Relaxed structures: CdTe

One point defect at a time was put into CdTe: Cd vacancy; Te vacancy. The perfect cell has 32 atoms. Its lattice was held, and the atoms relaxed.

A neutral Te vacancy in CdTe (F-43m), 32-atom cell, relaxed in LDA (VASP):
{"group": "I-43m", "cell": {"a": 12.846}, "sites": [["Cd", "8c", 0.097, 0.097, 0.097], ["Cd", "24g", 0.1262, 0.3718, 0.3718], ["Te", "6b", 0, 0, 0.5], ["Te", "24g", 0.0029, 0.242, 0.242]]}
